Relaxed structures: SiC

Biaxial strain was applied to SiC in the (10-10) plane. Positive strain is tensile. The atoms and the rest of the lattice relaxed, so that the only stress is the imposed one.

SiC (P63mc), relaxed in PBE (SIESTA):
{"group": "P6_3mc", "cell": {"a": 3.104, "c": 5.093}, "sites": [["C", "2b", "1/3", "2/3", 0.8753], ["Si", "2b", "1/3", "2/3", 0.4997]]}

SiC (P63mc), -0.75% biaxial strain in the (10-10) plane, relaxed in PBEsol (VASP):
{"group": "Cmc2_1", "cell": {"a": 3.054, "b": 5.344, "c": 5.013}, "sites": [["C", "4a", 0, 0.3342, 0.1243], ["Si", "4a", 0, 0.3334, 0.5007]]}

SiC (P63mc), -0.75% biaxial strain in the (10-10) plane, relaxed in PBE+D3(BJ) (Quantum ESPRESSO):
{"group": "Cmc2_1", "cell": {"a": 3.046, "b": 5.329, "c": 4.999}, "sites": [["C", "4a", 0, 0.3342, 0.1243], ["Si", "4a", 0, 0.3334, 0.5007]]}

SiC (P63mc), -1.5% biaxial strain in the (10-10) plane, relaxed in PBEsol (VASP):
{"group": "Cmc2_1", "cell": {"a": 3.031, "b": 5.358, "c": 4.975}, "sites": [["C", "4a", 0, 0.3352, 0.124], ["Si", "4a", 0, 0.3335, 0.501]]}

SiC (P63mc), -1.5% biaxial strain in the (10-10) plane, relaxed in PBE+D3(BJ) (Quantum ESPRESSO):
{"group": "Cmc2_1", "cell": {"a": 3.023, "b": 5.342, "c": 4.961}, "sites": [["C", "4a", 0, 0.3351, 0.124], ["Si", "4a", 0, 0.3335, 0.501]]}

SiC (P63mc), -2.25% biaxial strain in the (10-10) plane, relaxed in PBEsol (VASP):
{"group": "Cmc2_1", "cell": {"a": 3.008, "b": 5.373, "c": 4.937}, "sites": [["C", "4a", 0, 0.3361, 0.1236], ["Si", "4a", 0, 0.3336, 0.5014]]}

SiC (P63mc), -2.25% biaxial strain in the (10-10) plane, relaxed in PBE+D3(BJ) (Quantum ESPRESSO):
{"group": "Cmc2_1", "cell": {"a": 3.0, "b": 5.357, "c": 4.923}, "sites": [["C", "4a", 0, 0.3361, 0.1236], ["Si", "4a", 0, 0.3336, 0.5014]]}

SiC (P63mc), -2.25% biaxial strain in the (10-10) plane, relaxed in PBE (SIESTA):
{"group": "Cmc2_1", "cell": {"a": 3.034, "b": 5.415, "c": 4.978}, "sites": [["C", "4a", 0, 0.336, 0.1238], ["Si", "4a", 0, 0.3335, 0.5012]]}

SiC (P63mc), -2.25% biaxial strain in the (10-10) plane, other dimensions held, relaxed in PBEsol (VASP):
{"group": "Cmc2_1", "cell": {"a": 3.008, "b": 5.33, "c": 4.937}, "sites": [["C", "4a", 0, 0.3354, 0.1239], ["Si", "4a", 0, 0.3336, 0.5011]]}

SiC (P63mc), -2.25% biaxial strain in the (10-10) plane, other dimensions held, relaxed in PBE+D3(BJ) (Quantum ESPRESSO):
{"group": "Cmc2_1", "cell": {"a": 3.0, "b": 5.316, "c": 4.923}, "sites": [["C", "4a", 0, 0.3355, 0.1239], ["Si", "4a", 0, 0.3336, 0.5011]]}
